Relaxed structures: NiCu3

One point defect at a time was put into NiCu3: Ni vacancy; Cu-on-Ni antisite; H interstitial. The perfect cell has 32 atoms. Its lattice was held, and the atoms relaxed.

A neutral Ni vacancy in NiCu3 (I4/mmm), 32-atom cell, relaxed in r2SCAN:
{"group": "I4/mmm", "cell": {"a": 7.146, "c": 13.944}, "sites": [["Cu", "4d", 0, 0.5, 0.25], ["Cu", "4e", 0, 0, 0.2498], ["Cu", "8h", 0.2491, 0.2491, 0], ["Cu", "16n", 0, 0.248, 0.1238], ["Cu", "16n", 0, 0.2509, 0.3752], ["Ni", "2b", 0, 0, 0.5], ["Ni", "4c", 0, 0.5, 0], ["Ni", "8f", 0.25, 0.25, 0.25]]}

A neutral Ni vacancy in NiCu3 (I4/mmm), 32-atom cell, relaxed in PBEsol:
{"group": "I4/mmm", "cell": {"a": 7.122, "c": 13.906}, "sites": [["Cu", "4d", 0, 0.5, 0.25], ["Cu", "4e", 0, 0, 0.2498], ["Cu", "8h", 0.249, 0.249, 0], ["Cu", "16n", 0, 0.2479, 0.1238], ["Cu", "16n", 0, 0.2509, 0.3753], ["Ni", "2b", 0, 0, 0.5], ["Ni", "4c", 0, 0.5, 0], ["Ni", "8f", 0.25, 0.25, 0.25]]}

A neutral Cu-on-Ni antisite in NiCu3 (I4/mmm), 32-atom cell, relaxed in r2SCAN:
{"group": "I4/mmm", "cell": {"a": 7.146, "c": 13.944}, "sites": [["Cu", "2a", 0, 0, 0], ["Cu", "4d", 0, 0.5, 0.25], ["Cu", "4e", 0, 0, 0.2497], ["Cu", "8h", 0.249, 0.249, 0.5], ["Cu", "16n", 0, 0.2498, 0.3748], ["Cu", "16n", 0, 0.2511, 0.1254], ["Ni", "2b", 0, 0, 0.5], ["Ni", "4c", 0, 0.5, 0], ["Ni", "8f", 0.25, 0.25, 0.25]]}

A neutral Cu-on-Ni antisite in NiCu3 (I4/mmm), 32-atom cell, relaxed in PBEsol:
{"group": "I4/mmm", "cell": {"a": 7.122, "c": 13.906}, "sites": [["Cu", "2a", 0, 0, 0], ["Cu", "4d", 0, 0.5, 0.25], ["Cu", "4e", 0, 0, 0.2498], ["Cu", "8h", 0.249, 0.249, 0.5], ["Cu", "16n", 0, 0.2498, 0.3748], ["Cu", "16n", 0, 0.2511, 0.1254], ["Ni", "2b", 0, 0, 0.5], ["Ni", "4c", 0, 0.5, 0], ["Ni", "8f", 0.25, 0.25, 0.25]]}

A neutral H interstitial in NiCu3 (I4/mmm), 32-atom cell, relaxed in r2SCAN:
{"group": "Immm", "cell": {"a": 7.146, "b": 7.146, "c": 13.944}, "sites": [["Cu", "4e", 0.2425, 0.5, 0.5], ["Cu", "4f", 0.2497, 0.5, 0], ["Cu", "4i", 0, 0, 0.1297], ["Cu", "4i", 0, 0, 0.3745], ["Cu", "4j", 0, 0.5, 0.1242], ["Cu", "4j", 0, 0.5, 0.3742], ["Cu", "8l", 0, 0.2511, 0.2499], ["Cu", "16o", 0.2487, 0.2491, 0.3746], ["H", "2a", 0, 0, 0], ["Ni", "4g", 0, 0.2476, 0], ["Ni", "4h", 0, 0.2482, 0.5], ["Ni", "8m", 0.249, 0.5, 0.2495]]}

A neutral H interstitial in NiCu3 (I4/mmm), 32-atom cell, relaxed in PBEsol:
{"group": "Immm", "cell": {"a": 7.122, "b": 7.122, "c": 13.906}, "sites": [["Cu", "4e", 0.2429, 0.5, 0.5], ["Cu", "4f", 0.2498, 0.5, 0], ["Cu", "4i", 0, 0, 0.1295], ["Cu", "4i", 0, 0, 0.3745], ["Cu", "4j", 0, 0.5, 0.1244], ["Cu", "4j", 0, 0.5, 0.3743], ["Cu", "8l", 0, 0.251, 0.2499], ["Cu", "16o", 0.2489, 0.2492, 0.3746], ["H", "2a", 0, 0, 0], ["Ni", "4g", 0, 0.2484, 0], ["Ni", "4h", 0, 0.2483, 0.5], ["Ni", "8m", 0.2491, 0.5, 0.2496]]}
